Relaxed structures: Nb2AlC

The amount of Cd in Nb2AlC was varied, by putting it in place of one Al atom in cells of 32 and 16 atoms. In each cell the atoms and the lattice relaxed.

Nb2AlC (P63/mmc), relaxed in r2SCAN+SOC:
{"group": "P6_3/mmc", "cell": {"a": 3.103, "c": 13.949}, "sites": [["Al", "2c", "1/3", "2/3", 0.25], ["C", "2a", 0, 0, 0], ["Nb", "4f", "1/3", "2/3", 0.5896]]}

Nb2AlC (P63/mmc), relaxed in HSE12s:
{"group": "P6_3/mmc", "cell": {"a": 3.088, "c": 13.866}, "sites": [["Al", "2c", "1/3", "2/3", 0.25], ["C", "2a", 0, 0, 0], ["Nb", "4f", "1/3", "2/3", 0.5887]]}

Cd substituting for Al in Nb2AlC (P63/mmc), 12.5% Cd, relaxed in r2SCAN:
{"group": "P-6m2", "cell": {"a": 6.221, "c": 14.046}, "sites": [["Al", "1f", "2/3", "1/3", 0.5], ["Al", "3j", 0.0049, 0.5025, 0], ["Al", "3k", 0.1663, 0.3325, 0.5], ["C", "2h", "1/3", "2/3", 0.2518], ["C", "6n", 0.3339, 0.1669, 0.2514], ["Cd", "1a", 0, 0, 0], ["Nb", "2g", 0, 0, 0.3403], ["Nb", "2i", "2/3", "1/3", 0.1619], ["Nb", "6n", 0.1675, 0.3351, 0.1642], ["Nb", "6n", 0.5003, 0.0007, 0.3406]]}

Cd substituting for Al in Nb2AlC (P63/mmc), 12.5% Cd, relaxed in PBEsol:
{"group": "P-6m2", "cell": {"a": 6.193, "c": 13.939}, "sites": [["Al", "1f", "2/3", "1/3", 0.5], ["Al", "3j", 0.0036, 0.5018, 0], ["Al", "3k", 0.1662, 0.3323, 0.5], ["C", "2h", "1/3", "2/3", 0.2519], ["C", "6n", 0.3338, 0.1669, 0.2514], ["Cd", "1a", 0, 0, 0], ["Nb", "2g", 0, 0, 0.3398], ["Nb", "2i", "2/3", "1/3", 0.1626], ["Nb", "6n", 0.1675, 0.3349, 0.1646], ["Nb", "6n", 0.5003, 0.0006, 0.3401]]}

Cd substituting for Al in Nb2AlC (P63/mmc), 12.5% Cd, relaxed in r2SCAN+SOC:
{"group": "P-6m2", "cell": {"a": 6.221, "c": 14.045}, "sites": [["Al", "1f", "2/3", "1/3", 0.5], ["Al", "3j", 0.0049, 0.5025, 0], ["Al", "3k", 0.1663, 0.3325, 0.5], ["C", "2h", "1/3", "2/3", 0.2518], ["C", "6n", 0.3339, 0.1669, 0.2514], ["Cd", "1a", 0, 0, 0], ["Nb", "2g", 0, 0, 0.3403], ["Nb", "2i", "2/3", "1/3", 0.1619], ["Nb", "6n", 0.1675, 0.335, 0.1642], ["Nb", "6n", 0.5003, 0.0006, 0.3406]]}

Cd substituting for Al in Nb2AlC (P63/mmc), 12.5% Cd, relaxed in HSE06:
{"group": "P-6m2", "cell": {"a": 6.196, "c": 13.982}, "sites": [["Al", "1f", "2/3", "1/3", 0.5], ["Al", "3j", 0.0043, 0.5022, 0], ["Al", "3k", 0.1662, 0.3324, 0.5], ["C", "2h", "1/3", "2/3", 0.2519], ["C", "6n", 0.3337, 0.1669, 0.2516], ["Cd", "1a", 0, 0, 0], ["Nb", "2g", 0, 0, 0.3398], ["Nb", "2i", "2/3", "1/3", 0.1628], ["Nb", "6n", 0.1675, 0.3351, 0.1649], ["Nb", "6n", 0.5004, 0.0007, 0.3401]]}

Cd substituting for Al in Nb2AlC (P63/mmc), 12.5% Cd, relaxed in HSE12s:
{"group": "P-6m2", "cell": {"a": 6.188, "c": 13.975}, "sites": [["Al", "1f", "2/3", "1/3", 0.5], ["Al", "3j", 0.0043, 0.5021, 0], ["Al", "3k", 0.1662, 0.3324, 0.5], ["C", "2h", "1/3", "2/3", 0.2519], ["C", "6n", 0.3338, 0.1669, 0.2517], ["Cd", "1a", 0, 0, 0], ["Nb", "2g", 0, 0, 0.3397], ["Nb", "2i", "2/3", "1/3", 0.1631], ["Nb", "6n", 0.1675, 0.335, 0.1651], ["Nb", "6n", 0.5003, 0.0007, 0.34]]}

Cd substituting for Al in Nb2AlC (P63/mmc), 25% Cd, relaxed in r2SCAN:
16
Lattice="3.1242 0 0 -1.5621 2.7057 0 0 0 28.2158" pbc="T T T"
Nb 1.562 0.902 1.036
Cd 0 1.804 3.527
Nb 1.562 0.902 6.018
C 0 0 7.201
Nb 0 1.804 8.442
Al 1.562 0.902 10.697
Nb 0 1.804 12.927
C 0 0 14.162
Nb 1.562 0.902 15.397
Al 0 1.804 17.635
Nb 1.562 0.902 19.873
C 0 0 21.108
Nb 0 1.804 22.343
Al 1.562 0.902 24.573
Nb 0 1.804 26.828
C 0 0 28.069

Cd substituting for Al in Nb2AlC (P63/mmc), 25% Cd, relaxed in PBEsol:
16
Lattice="3.1103 0 0 -1.5551 2.6936 0 0 0 27.9544" pbc="T T T"
Nb 1.555 0.898 1.042
Cd 0 1.796 3.494
Nb 1.555 0.898 5.946
C 0 0 7.119
Nb 0 1.796 8.341
Al 1.555 0.898 10.587
Nb 0 1.796 12.803
C 0 0 14.024
Nb 1.555 0.898 15.245
Al 0 1.796 17.471
Nb 1.555 0.898 19.698
C 0 0 20.919
Nb 0 1.796 22.14
Al 1.555 0.898 24.356
Nb 0 1.796 26.602
C 0 0 27.824

Cd substituting for Al in Nb2AlC (P63/mmc), 25% Cd, relaxed in r2SCAN+SOC:
16
Lattice="3.1243 0 0 -1.5622 2.7057 0 0 0 28.2115" pbc="T T T"
Nb 1.562 0.902 1.038
Cd 0 1.804 3.526
Nb 1.562 0.902 6.015
C 0 0 7.199
Nb 0 1.804 8.439
Al 1.562 0.902 10.694
Nb 0 1.804 12.925
C 0 0 14.159
Nb 1.562 0.902 15.394
Al 0 1.804 17.632
Nb 1.562 0.902 19.871
C 0 0 21.105
Nb 0 1.804 22.34
Al 1.562 0.902 24.57
Nb 0 1.804 26.825
C 0 0 28.066

Cd substituting for Al in Nb2AlC (P63/mmc), 25% Cd, relaxed in HSE06:
16
Lattice="3.1186 0 0 -1.5593 2.7008 0 0 0 28.0331" pbc="T T T"
Nb 1.559 0.9 1.006
Cd 0 1.801 3.504
Nb 1.559 0.9 6.002
C 0 0 7.162
Nb 0 1.801 8.384
Al 1.559 0.9 10.637
Nb 0 1.801 12.861
C 0 0 14.073
Nb 1.559 0.9 15.286
Al 0 1.801 17.521
Nb 1.559 0.9 19.755
C 0 0 20.968
Nb 0 1.801 22.18
Al 1.559 0.9 24.405
Nb 0 1.801 26.658
C 0 0 27.88

Cd substituting for Al in Nb2AlC (P63/mmc), 25% Cd, relaxed in HSE12s:
16
Lattice="3.1121 0 0 -1.556 2.6951 0 0 0 28.0595" pbc="T T T"
Nb 1.556 0.898 0.999
Cd 0 1.797 3.507
Nb 1.556 0.898 6.016
C 0 0 7.175
Nb 0 1.797 8.398
Al 1.556 0.898 10.651
Nb 0 1.797 12.879
C 0 0 14.089
Nb 1.556 0.898 15.3
Al 0 1.797 17.537
Nb 1.556 0.898 19.774
C 0 0 20.985
Nb 0 1.797 22.195
Al 1.556 0.898 24.423
Nb 0 1.797 26.676
C 0 0 27.899
